Crystal record: Cd2GeSe4 (I-4)

The starting structure is a calculated one from the Open Quantum Materials Database.

Method
HSE06: hybrid DFT (our DFT code), gave the structure
r2SCAN: meta-GGA DFT (our DFT code), relaxed for itself
PET-MAD-S 1.6: machine-learned potential, relaxed for itself
SCAN: meta-GGA DFT (VASP), at the HSE06 geometry

Computing times, on virtual CPUs of a shared Intel Xeon server
Method | k-points | One run
HSE06 (our DFT code) | 3×3×3 | 1.8 min on 1 CPU
r2SCAN (our DFT code) | 6×6×6 | 3 min on 1 CPU
SCAN (VASP) | 6×6×6 | not given
HLE17 (VASP) | 6×6×6 | not given
RS-DDH (our DFT code) | 4×4×4 | 1.9 min on 2 CPUs
PET-MAD-S 1.6 | n/a | under 1 s on 1 CPU
One run is the wall time to compute the 7-atom cell from scratch, at fixed geometry with those k-points, plus any analysis of its bands, orbitals and charges, which differs between methods. One run of RS-DDH (our DFT code) leaves out the run for its permittivity. Semilocal runs correct the energies, forces and stresses of HSE06 (our DFT code) for a coarse k-mesh, and a single run's time leaves them out.

The HSE06 k-mesh is coarse, which can put its gap about 0.05 eV off.

Properties
Band gap (eV): HSE06 gives 1.93, r2SCAN gives 1.44, SCAN gives 1.35
Formation energy (eV/atom): HSE06 gives −0.566, r2SCAN gives −0.568, PET-MAD-S 1.6 gives −0.569
Volume per atom (Å³): HSE06 gives 27.41, r2SCAN gives 27.14, PET-MAD-S 1.6 gives 27.15
Bulk modulus (GPa): PET-MAD-S 1.6 gives 34
Harmonic-mean electron mass (m_e): r2SCAN gives 0.150, SCAN gives 0.144
Harmonic-mean hole mass (m_e): r2SCAN gives 0.35, SCAN gives 0.34
Shear modulus (GPa): PET-MAD-S 1.6 gives 17

In HSE06 the gap is direct. Local-orbital WC in the program SIESTA disagrees on the band gap, giving 0.73 eV. LDA in the program VASP disagrees on the formation energy, giving −0.406 eV/atom.

Stability
At 0 K, HSE06 finds no imaginary vibration at the zone centre.

Structure
The crystal is tetragonal (I-4). Its primitive cell in POSCAR format:
Cd2GeSe4
1.0
-2.8764 2.8764 5.7982
2.8764 -2.8764 5.7982
2.8764 2.8764 -5.7982
Ge Se Cd
1 4 2
Direct
0.5 0.5 0
0.4276 0.8806 0.0526
0.1194 0.172 0.547
0.828 0.375 0.9474
0.625 0.5724 0.453
0 0 0
0.25 0.75 0.5

Cd has 4 Se at 2.66 to 2.68 Å; Ge has 4 Se at 2.37 Å.